Crystal record: Sr2Ni2O5 (P4/mmm)

This crystal was built from Sr2Co2O5 (P4/mmm) by replacing Co by Ni.

How was it computed?
Structure relaxed by PBE in the program Quantum ESPRESSO. Also run on that structure: LAK (VASP). Relaxed separately: the machine-learned potential SevenNet-l3i5.

Computing times, on virtual CPUs of a shared server
Method | k-points | One run
PBE (Quantum ESPRESSO) | 6×6×8 | 3.2 min on 8 CPUs
LAK (VASP) | 6×6×8 | not given
SevenNet-l3i5 | n/a | under 1 s on 1 CPU
One run is the wall time to compute the 9-atom cell from scratch, at fixed geometry with those k-points, plus any analysis of its bands, orbitals and charges, which differs between methods.

The density of states is a broadened average over interpolated bands, and can be 20% or more from the value at the Fermi level itself. PBE often misses the gap of magnetic compounds like this one. The spins were started parallel, and another order may lie lower.

Where are the atoms?
The crystal is tetragonal (P4/mmm). Its primitive cell in JSON:
{"lattice_angstrom": [[5.5583, 0.0, 0.0], [0.0, 5.5583, 0.0], [0.0, 0.0, 3.6306]], "species": ["O", "O", "O", "O", "O", "Ni", "Ni", "Sr", "Sr"], "fractional": [[0.735, 0.265, 0.5], [0.265, 0.735, 0.5], [0.0, 0.0, 0.0], [0.735, 0.735, 0.5], [0.265, 0.265, 0.5], [0.0, 0.0, 0.5], [0.5, 0.5, 0.5], [0.5, 0.0, 0.0], [0.0, 0.5, 0.0]]}

What is known of its stability?
At 0 K, SevenNet-l3i5 finds no imaginary vibration in a supercell of 72 atoms.

What does the calculation predict?
Property | Method and value
Formation energy (eV/atom) | PBE gives −1.625
Spin moment per atom (μB) | PBE gives 0.33, LAK gives 0.37
Volume per atom (Å³) | PBE gives 12.46, SevenNet-l3i5 gives 12.79
Bulk modulus (GPa) | SevenNet-l3i5 gives 93
Density of states at E_F (states/eV per atom) | PBE gives 0.94, LAK gives 0.61

It has no band gap in PBE. Local-orbital PBE in the program CP2K has no result, as it didn't converge within the allowed steps.